Relaxed structures: In4AlP5

In In4AlP5, every P atom was replaced by As or Sb. Each began in the structure of In4AlP5, and the atoms and the lattice relaxed within its symmetry.

In4AlP5 (I-4m2), relaxed in GAM (VASP):
{"group": "I-4m2", "cell": {"a": 4.131, "c": 29.265}, "sites": [["Al", "2a", 0, 0, 0], ["In", "4e", 0, 0, 0.1984], ["In", "4e", 0, 0, 0.4048], ["P", "2d", 0, 0.5, 0.75], ["P", "4f", 0, 0.5, 0.1468], ["P", "4f", 0, 0.5, 0.543]]}

In4AlP5 (I-4m2), relaxed in revTPSS (VASP):
{"group": "I-4m2", "cell": {"a": 4.12, "c": 29.139}, "sites": [["Al", "2a", 0, 0, 0], ["In", "4e", 0, 0, 0.1983], ["In", "4e", 0, 0, 0.405], ["P", "2d", 0, 0.5, 0.75], ["P", "4f", 0, 0.5, 0.1467], ["P", "4f", 0, 0.5, 0.5428]]}

In4AlAs5 (I-4m2), relaxed in GAM (VASP):
{"group": "I-4m2", "cell": {"a": 4.366, "c": 30.878}, "sites": [["Al", "2a", 0, 0, 0], ["As", "2d", 0, 0.5, 0.75], ["As", "4f", 0, 0.5, 0.1469], ["As", "4f", 0, 0.5, 0.5433], ["In", "4e", 0, 0, 0.1984], ["In", "4e", 0, 0, 0.4046]]}

In4AlSb5 (I-4m2), relaxed in GAM (VASP):
{"group": "I-4m2", "cell": {"a": 4.716, "c": 33.147}, "sites": [["Al", "2a", 0, 0, 0], ["In", "4e", 0, 0, 0.1986], ["In", "4e", 0, 0, 0.404], ["Sb", "2d", 0, 0.5, 0.75], ["Sb", "4f", 0, 0.5, 0.1473], ["Sb", "4f", 0, 0.5, 0.5443]]}

In4AlSb5 (I-4m2), relaxed in revTPSS (VASP):
{"group": "I-4m2", "cell": {"a": 4.589, "c": 32.181}, "sites": [["Al", "2a", 0, 0, 0], ["In", "4e", 0, 0, 0.1988], ["In", "4e", 0, 0, 0.4036], ["Sb", "2d", 0, 0.5, 0.75], ["Sb", "4f", 0, 0.5, 0.1476], ["Sb", "4f", 0, 0.5, 0.5448]]}

In4AlAs5 (I-4m2), held on the lattice of In4AlP5, relaxed in GAM (VASP):
{"group": "I-4m2", "cell": {"a": 4.131, "c": 29.265}, "sites": [["Al", "2a", 0, 0, 0], ["As", "2d", 0, 0.5, 0.75], ["As", "4f", 0, 0.5, 0.1467], ["As", "4f", 0, 0.5, 0.5428], ["In", "4e", 0, 0, 0.1984], ["In", "4e", 0, 0, 0.4049]]}
